Crystal record: NaWF6 (Fm-3m)

This crystal was modelled from NaMoF6 (Fm-3m) by replacing Mo by W.

Method
We optimised the atoms and lattice with plane-wave r2SCAN in VASP, keeping the symmetry. For comparison we relaxed it with PBEsol (VASP) and the machine-learned potential PET-OMat-S.

Computing times, on virtual CPUs of a shared Intel Xeon server
Method | k-points | One run
r2SCAN (VASP) | 8×8×8 | not given
r2SCAN (GPAW) | 8×8×8 | 4.8 min on 4 CPUs
PBEsol (VASP) | 8×8×8 | not given
MS-PBEl (VASP) | 8×8×8 | not given
r2SCAN+rVV10 (VASP) | 8×8×8 | not given
PET-OMat-S | n/a | under 1 s on 1 CPU
One run is the wall time to compute the 8-atom cell from scratch, at fixed geometry with those k-points, plus any analysis of its bands, orbitals and charges, which differs between methods.

The density of states is a broadened average over interpolated bands, and can be 20% or more from the value at the Fermi level itself. A review of the runs doubts the density of states, as the average over energy may be far from the value at the Fermi level itself, and can even change the other way. A review of the runs doubts the density of states and formation energy, as a missing or small moment may come from starting with too little spin, or none.

Structure
The crystal is cubic (Fm-3m). Its primitive cell in JSON:
{"lattice_angstrom": [[0.0, 4.149, 4.149], [4.149, 0.0, 4.149], [4.149, 4.149, 0.0]], "species": ["F", "F", "F", "F", "F", "F", "Na", "W"], "fractional": [[0.7297, 0.2703, 0.2703], [0.2703, 0.7297, 0.7297], [0.2703, 0.7297, 0.2703], [0.7297, 0.2703, 0.7297], [0.2703, 0.2703, 0.7297], [0.7297, 0.7297, 0.2703], [0.0, 0.0, 0.0], [0.5, 0.5, 0.5]]}

Stability
At 0 K, PET-OMat-S finds no imaginary vibration in a supercell of 64 atoms.

Properties
Property | r2SCAN | PBEsol | PET-OMat-S
Formation energy (eV/atom) | −2.824 | −2.645 | n/a
Volume per atom (Å³) | 17.86 | 18.35 | 19.30
Bulk modulus (GPa) | n/a | n/a | 22
Density of states at E_F (states/eV per atom) | 1.85 | 1.85 | n/a

It has no band gap in r2SCAN, and the states at the Fermi level are mainly W d. The hybrid HSE06 in the program VASP has no result, as it failed a test of convergence.

Experiment
The measured lattice constant a is 8.18 Å (quoted by Mazej et al., 2007), while r2SCAN gives 8.298 Å.